Relaxed structures: Ta3Nb2C5

One point defect at a time was put into Ta3Nb2C5: C vacancy (site 1 of 3); Ta vacancy (site 1 of 2). The perfect cell has 50 atoms. Its lattice was held, and the atoms relaxed.

A neutral C vacancy (site 1 of 3) in Ta3Nb2C5 (Immm), 50-atom cell, relaxed in r2SCAN:
49
Lattice="0 6.3151 4.4748 -7.9007 4.7364 -2.2374 -7.9007 -4.7364 2.2374" pbc="T T T"
Ta -7.901 4.733 -2.233
Ta -12.653 0.038 -0.004
Nb -6.356 0.032 0
Ta -3.113 0.037 -0.003
C -11.083 1.576 0.004
C -7.888 1.572 0.003
C -4.716 1.568 -0.002
C -1.586 1.571 0.003
Nb -9.511 3.147 -0.037
Nb -6.312 3.146 0.018
Ta -3.159 3.147 0.009
C -7.905 4.731 0.005
Nb -6.325 6.315 0
Ta -12.647 3.158 0.07
C -6.326 -3.159 2.239
Ta -7.878 -1.593 2.213
C -12.618 -0.005 2.245
C -9.472 -0.004 2.245
C -6.32 -0.004 2.231
C -3.189 -0.006 2.232
Ta -11.044 1.579 2.237
Ta -7.884 1.579 2.237
Ta -4.747 1.579 2.237
Nb -1.604 1.579 2.237
C -12.618 3.163 2.23
C -9.472 3.162 2.23
C -6.32 3.161 2.244
C -3.189 3.163 2.243
Ta -11.059 4.747 2.229
Ta -4.746 4.736 2.168
C -12.617 6.326 2.24
C -9.487 6.323 2.235
C -6.326 6.316 2.236
C -3.182 6.318 2.234
Ta -11.014 7.857 2.24
Ta -7.901 7.898 2.233
Ta -4.752 7.856 2.241
C -9.474 9.473 2.237
Nb -1.611 4.747 2.274
Ta -7.878 4.751 2.262
C -7.905 -1.573 4.47
Nb -6.312 0.012 4.457
C -7.888 1.586 4.472
Nb -6.356 3.126 4.475
Nb -9.48 3.156 4.478
C -14.215 4.736 4.475
C -11.092 4.736 4.475
C -7.902 4.736 4.475
Nb -9.48 6.317 4.472

A neutral C vacancy (site 1 of 3) in Ta3Nb2C5 (Immm), 50-atom cell, relaxed in PBEsol:
49
Lattice="0 6.2791 4.4487 -7.8534 4.7093 -2.2243 -7.8534 -4.7093 2.2243" pbc="T T T"
Ta -7.853 4.705 -2.219
Ta -12.576 0.03 -0.003
Nb -9.426 -0.001 0.001
Nb -6.325 0.04 0
Ta -3.092 0.04 -0.002
C -11.013 1.57 0
C -7.844 1.565 0.002
C -4.694 1.555 -0.003
C -1.575 1.563 0.002
Nb -9.446 3.129 -0.027
Nb -6.273 3.129 0.016
Ta -3.139 3.129 0.01
C -7.857 4.704 0.005
Nb -6.29 6.279 0
Ta -12.571 3.139 0.072
C -6.285 -3.138 2.223
Ta -7.836 -1.582 2.204
C -12.548 -0.004 2.231
C -9.416 -0.004 2.231
C -6.281 -0.007 2.215
C -3.165 -0.009 2.215
Ta -10.977 1.57 2.224
Ta -7.838 1.57 2.224
Ta -4.719 1.57 2.224
Nb -1.593 1.57 2.224
C -12.548 3.144 2.218
C -9.416 3.144 2.218
C -6.281 3.146 2.234
C -3.165 3.148 2.233
Ta -10.993 4.72 2.215
Ta -7.836 4.722 2.244
Ta -4.718 4.71 2.152
C -12.547 6.294 2.227
C -9.429 6.286 2.222
C -6.285 6.278 2.226
C -3.16 6.279 2.225
Ta -10.945 7.808 2.226
Ta -4.723 7.819 2.227
Ta -7.853 7.853 2.219
Nb -1.593 4.72 2.251
C -7.857 -1.565 4.444
Nb -6.273 0.01 4.433
C -7.844 1.575 4.447
Nb -9.426 3.141 4.448
Nb -6.325 3.1 4.449
C -14.13 4.709 4.449
C -11.02 4.709 4.449
C -7.85 4.709 4.449
C -1.569 4.709 4.449

A neutral Ta vacancy (site 1 of 2) in Ta3Nb2C5 (Immm), 50-atom cell, relaxed in r2SCAN:
49
Lattice="0 6.3151 4.4748 -7.9007 4.7364 -2.2374 -7.9007 -4.7364 2.2374" pbc="T T T"
Ta -12.642 0.066 0.012
C -11.052 1.541 -0.008
C -7.9 1.578 0
C -4.718 1.587 0.022
Nb -9.578 3.158 0
Nb -6.353 3.158 0
C -7.9 4.737 0
Nb -6.271 -0.045 0.072
Ta -3.201 -0.048 0.067
C -9.478 -3.158 2.238
C -6.353 -3.199 2.228
Ta -11.03 -1.579 2.237
Ta -7.808 -1.579 2.237
C -12.619 -0.008 2.215
C -9.478 0 2.237
C -6.353 0.041 2.247
C -3.151 0.037 2.245
Ta -4.741 1.512 2.225
Nb -14.172 1.624 2.165
Ta -11.101 1.626 2.17
Ta -7.947 1.627 2.237
Nb -1.525 1.626 2.232
C -9.489 3.177 2.244
C -6.321 3.155 2.246
C -3.186 3.153 2.24
Nb -14.198 4.689 2.19
Ta -11.076 4.7 2.194
Ta -4.751 4.742 2.17
Ta -7.889 4.754 2.216
C -12.622 6.315 2.237
C -9.488 6.315 2.237
C -6.324 6.315 2.237
C -3.182 6.315 2.237
C -9.489 9.453 2.231
Ta -7.947 11.004 2.238
C -12.621 3.17 2.292
Ta -11.076 7.931 2.281
Ta -7.889 7.877 2.258
Ta -4.751 7.889 2.304
C -4.72 4.724 4.42
C -7.887 -1.556 4.48
Nb -9.5 0.016 4.454
C -7.892 1.579 4.475
Nb -9.5 3.142 4.495
Nb -6.297 3.205 4.523
C -14.221 4.739 4.467
C -11.087 4.741 4.472
C -7.887 4.713 4.469
Nb -9.425 6.268 4.481

A neutral Ta vacancy (site 1 of 2) in Ta3Nb2C5 (Immm), 50-atom cell, relaxed in PBEsol:
49
Lattice="0 6.2791 4.4487 -7.8534 4.7093 -2.2243 -7.8534 -4.7093 2.2243" pbc="T T T"
Ta -12.568 0.059 0.009
C -10.989 1.543 -0.006
C -7.853 1.569 0.001
C -4.695 1.577 0.019
C -1.568 1.569 0.001
Nb -9.502 3.14 0
Nb -6.305 3.14 0
C -7.853 4.71 -0.001
Nb -6.243 -0.037 0.058
Ta -3.174 -0.038 0.055
C -6.306 -3.169 2.218
Ta -10.969 -1.57 2.224
Ta -7.777 -1.57 2.224
C -12.549 -0.007 2.205
C -9.421 0.001 2.223
C -6.306 0.029 2.231
C -3.135 0.027 2.23
Ta -4.715 1.51 2.215
Nb -14.097 1.607 2.167
Ta -11.027 1.608 2.169
Ta -7.892 1.611 2.225
Nb -1.527 1.611 2.223
C -6.281 3.136 2.233
C -3.163 3.135 2.228
C -9.431 3.157 2.229
Ta -11.009 4.676 2.186
Ta -7.844 4.722 2.209
Ta -4.722 4.71 2.168
C -12.551 6.279 2.224
C -9.433 6.279 2.224
C -6.284 6.279 2.224
C -3.16 6.279 2.224
Ta -7.844 7.836 2.24
C -9.431 9.402 2.219
C -12.55 3.148 2.265
Ta -4.722 7.848 2.281
Ta -11.009 7.882 2.262
Nb -9.437 0.011 4.434
Nb -6.262 -0.039 4.407
C -7.844 1.57 4.449
C -14.135 4.713 4.44
C -11.016 4.714 4.445
C -7.841 4.69 4.445
C -4.697 4.701 4.408
Nb -9.38 6.238 4.45
Ta -0.039 6.238 4.448
C -7.841 -1.55 4.453
Nb -9.437 3.128 4.463
Nb -6.262 3.178 4.49
